Computed properties of TlFeO3 (R-3c)

This crystal was derived from TlNiO3 (R3c) by replacing Ni by Fe.

Method
PBE: plane-wave DFT (VASP), gave the structure
PET-OMat-S: machine-learned potential, relaxed for itself
r2SCAN: meta-GGA DFT (VASP), relaxed for itself

Computing times, on virtual CPUs of a shared server
Method | k-points | Work | Runs | Total CPU time
PBE (VASP) | 7×7×7 | 5 cells of 10 atoms, relaxed | 59 | 8 h
r2SCAN (VASP) | 7×7×7 | 2 cells of 10 atoms, relaxed | 9 | 18 h
PET-OMat-S | n/a | 5 cells of 10 atoms, relaxed, some with phonons and elastic constants | 75 | 0.4 min
This crystal was computed as one of a series. A total includes any relaxation, mostly from another method's geometry, and further runs for band edges, spin states, other properties or references, whose cells and meshes can differ.

A machine-learned potential finds that this structure, once disturbed, distorts and gains at least 12 meV per atom. PBE often misses the gap of magnetic compounds like this one. The density of states is a broadened average over interpolated bands, and can be 20% or more from the value at the Fermi level itself. Bulk TlFeO3 was computed with parallel spins. At its relaxed geometry under PBE, one antiparallel start ends about 150 meV per magnetic atom higher, and no other order was tried.

Properties
Formation energy (eV/atom): PBE gives −0.881
Spin moment per atom (μB): PBE gives 0.61, r2SCAN gives 1.00
Volume per atom (Å³): PBE gives 11.35, PET-OMat-S gives 12.09
Bulk modulus (GPa): PET-OMat-S gives 138
Density of states within 0.4 eV of E_F (states/eV per atom): PBE gives 0.54, r2SCAN gives 0.15

It has no band gap in PBE, and the states at the Fermi level are mainly Fe d.

Stability
At 0 K, PET-OMat-S finds it unstable, with imaginary vibration at the zone centre (down to 75i cm⁻¹).

Structure
data_TlFeO3
_symmetry_space_group_name_H-M 'R-3c'
_symmetry_Int_Tables_number 167
_cell_length_a 5.444
_cell_length_b 5.444
_cell_length_c 13.267
_cell_angle_alpha 90
_cell_angle_beta 90
_cell_angle_gamma 120
loop_
_atom_site_label
_atom_site_fract_x
_atom_site_fract_y
_atom_site_fract_z
O1 0 0.4133 0.25
Fe1 0 0 0
Tl1 0 0 0.25